Relaxed structures: In7Te10

In In7Te10, one In atom in 14 (site 3 of 3) was replaced by Cu or Bi. All runs used one cell of 34 atoms, in which the atoms and the lattice relaxed.

Cu substituting for In (site 3 of 3) in In7Te10 (R32), 1 in 14, relaxed in HSE06:
34
Lattice="7.7234 4.4398 6.3202 -7.7468 4.4798 6.3204 0.0228 -8.922 6.3217" pbc="T T T"
In -0.073 0.044 1.417
Cu 1.787 -1.736 4.913
Te 0.599 -4.077 5.166
Te -3.886 1.524 5.224
In 0.415 2.464 5.225
Te 3.263 2.67 5.18
In -2.203 -0.771 5.291
Te 0.294 -0.093 6.334
Te -1.196 4.439 6.286
Te -2.998 -2.548 7.261
In 1.297 -4.524 7.845
In -4.83 1.37 7.901
In 3.347 3.425 7.925
Te -0.614 -6.347 8.894
Te -5.364 3.85 8.912
Te 5.83 2.646 8.974
Te 1.508 -2.28 9.398
Te 1.415 2.349 9.544
Te -2.932 0.263 9.747
Te 5.845 -2.655 9.924
Te -5.28 -3.797 10.148
Te -0.62 6.363 10.087
In 3.348 -3.46 11.025
In -4.927 -1.221 11.149
In 1.364 4.606 11.078
Te -3.266 2.372 11.593
Te 0.162 -0.077 12.523
In -2.327 0.728 13.682
Te 3.295 -2.679 13.783
In 0.468 -2.634 13.764
Te -3.981 -1.548 13.81
In 1.992 1.64 13.832
Te 0.628 4.132 13.803
In -0.114 0.004 17.563

Cu substituting for In (site 3 of 3) in In7Te10 (R32), 1 in 14, relaxed in PBEsol:
34
Lattice="7.4493 4.3361 6.2179 -7.4613 4.3489 6.2236 0.0047 -8.6744 6.2131" pbc="T T T"
In -0.136 0.028 1.401
Cu 1.882 -1.655 4.802
Te 0.588 -3.882 4.987
Te -3.736 1.485 5.048
Te 3.188 2.608 5.003
In 0.348 2.431 5.114
In -2.045 -0.778 5.207
Te -1.362 4.31 6.182
Te 0.441 -0.11 6.279
Te -2.741 -2.444 7.32
In 1.189 -4.346 7.699
In -4.604 1.356 7.759
In 3.201 3.25 7.78
Te -0.786 -6.128 8.721
Te -5.093 3.859 8.754
Te 5.654 2.397 8.859
Te 1.29 -2.098 9.273
Te 1.202 2.166 9.321
Te -2.665 0.159 9.479
Te 5.663 -2.37 9.762
Te -0.787 6.141 9.946
Te -5.021 -3.846 10.07
In 3.197 -3.254 10.862
In 1.242 4.404 10.902
In -4.671 -1.222 10.968
Te -3.026 2.418 11.314
Te 0.203 -0.073 12.238
In -2.235 0.817 13.457
In 0.354 -2.583 13.563
Te 3.177 -2.592 13.653
Te -3.809 -1.512 13.662
In 1.957 1.556 13.702
Te 0.557 4.023 13.656
In -0.197 0.006 17.282

Cu substituting for In (site 3 of 3) in In7Te10 (R32), 1 in 14, relaxed in r2SCAN:
34
Lattice="7.6741 4.4269 6.3362 -7.6832 4.4433 6.3357 0.0094 -8.8618 6.3298" pbc="T T T"
In -0.104 0.04 1.411
Cu 1.857 -1.701 4.909
Te 0.615 -3.996 5.146
Te -3.838 1.49 5.211
In 0.389 2.462 5.208
Te 3.246 2.656 5.173
In -2.159 -0.814 5.284
Te 0.345 -0.109 6.319
Te -1.247 4.401 6.315
Te -2.917 -2.593 7.277
In 1.262 -4.463 7.847
In -4.76 1.357 7.906
In 3.304 3.385 7.935
Te -0.674 -6.281 8.886
Te -5.314 3.844 8.915
Te 5.791 2.576 8.976
Te 1.438 -2.224 9.427
Te 1.373 2.293 9.559
Te -2.842 0.262 9.751
Te 5.789 -2.549 9.96
Te -0.656 6.31 10.137
Te -5.219 -3.81 10.211
In 3.296 -3.397 11.056
In 1.349 4.55 11.109
In -4.85 -1.211 11.174
Te -3.226 2.431 11.608
Te 0.159 -0.064 12.564
In -2.32 0.79 13.726
In 0.414 -2.621 13.817
Te 3.251 -2.645 13.831
Te -3.94 -1.521 13.858
In 2.014 1.607 13.901
Te 0.635 4.099 13.85
In -0.139 0.025 17.605

Bi substituting for In (site 3 of 3) in In7Te10 (R32), 1 in 14, relaxed in HSE06:
34
Lattice="7.721 4.4325 6.5126 -7.5864 4.354 6.4072 -0.0005 -8.9182 6.5495" pbc="T T T"
In -0.007 0.097 1.379
Bi 2.395 -1.848 4.969
In -2.219 -1.125 5.228
Te -3.753 1.262 5.198
In 0.403 2.431 5.348
Te 3.236 2.619 5.315
Te 0.469 -4.307 5.58
Te 0.193 -0.195 6.388
Te -3.034 -3.341 6.647
Te -1.214 4.292 6.58
Te 4.458 -0.979 6.812
In -4.591 1.172 7.896
In 3.385 3.32 8.079
In 1.277 -4.58 8.261
Te -4.942 3.876 8.592
Te 5.952 2.579 9.017
Te -0.645 -6.399 9.246
Te 1.512 2.192 9.729
Te 1.333 -2.39 9.892
Te -2.997 0.377 10.026
Te -5.101 -3.851 10.31
Te 5.816 -2.644 10.44
Te -0.507 6.286 10.354
In 1.422 4.44 11.276
In 3.307 -3.478 11.43
In -4.718 -1.315 11.411
Te 0.109 -0.105 12.963
Te 0.811 4.002 14.05
Te -3.774 -1.469 14.115
In 2.154 1.5 14.135
Te 3.238 -2.77 14.2
In 0.404 -2.679 14.192
In -2.263 0.93 14.158
In 0.103 -0.074 18.026

Bi substituting for In (site 3 of 3) in In7Te10 (R32), 1 in 14, relaxed in PBEsol:
34
Lattice="7.5013 4.3572 6.3906 -7.3531 4.2171 6.3094 -0.047 -8.5996 6.3684" pbc="T T T"
In -0.042 0.106 1.37
Bi 2.402 -1.715 4.824
Te -3.641 1.233 5.015
In -2.129 -1.162 5.119
Te 3.147 2.582 5.126
In 0.322 2.399 5.227
Te 0.413 -4.169 5.3
Te 0.22 -0.188 6.343
Te -2.848 -3.403 6.541
Te -1.36 4.171 6.489
Te 4.44 -0.641 6.598
In -4.351 1.156 7.749
In 3.253 3.175 7.92
In 1.123 -4.313 8.022
Te -4.695 3.886 8.427
Te 5.823 2.397 8.824
Te -0.853 -6.088 8.995
Te 1.148 -2.09 9.628
Te 1.398 2.012 9.583
Te -2.694 0.375 9.843
Te -4.863 -3.868 10.149
Te 5.642 -2.281 10.212
Te -0.668 6.114 10.202
In 1.307 4.3 11.094
In 3.139 -3.183 11.161
In -4.488 -1.293 11.178
Te 0.072 -0.002 12.584
In 0.268 -2.519 13.901
Te -3.673 -1.352 13.925
In -2.217 1.084 13.874
In 2.131 1.455 13.891
Te 0.788 3.949 13.898
Te 3.101 -2.578 13.959
In 0.055 0.033 17.659

Bi substituting for In (site 3 of 3) in In7Te10 (R32), 1 in 14, relaxed in r2SCAN:
34
Lattice="7.7055 4.438 6.51 -7.5586 4.3368 6.4053 -0.0141 -8.8657 6.5198" pbc="T T T"
In -0.03 0.098 1.378
Bi 2.416 -1.8 4.952
In -2.213 -1.138 5.217
Te -3.746 1.257 5.167
In 0.378 2.443 5.327
Te 3.218 2.626 5.287
Te 0.48 -4.288 5.502
Te 0.191 -0.183 6.39
Te -3.004 -3.361 6.648
Te -1.249 4.291 6.575
Te 4.494 -0.878 6.774
In -4.54 1.174 7.887
In 3.363 3.299 8.069
In 1.249 -4.521 8.207
Te -4.913 3.892 8.568
Te 5.94 2.55 9.004
Te -0.697 -6.329 9.195
Te 1.49 2.162 9.731
Te 1.294 -2.316 9.836
Te -2.906 0.366 9.99
Te -5.059 -3.873 10.325
Te 5.789 -2.554 10.428
Te -0.544 6.263 10.374
In 1.405 4.418 11.288
In 3.266 -3.406 11.395
In -4.654 -1.308 11.383
Te 0.111 -0.066 12.937
Te -3.75 -1.419 14.111
In -2.25 0.998 14.139
In 2.171 1.497 14.15
Te 0.83 4.008 14.082
Te 3.211 -2.725 14.181
In 0.367 -2.64 14.182
In 0.088 -0.036 18.001
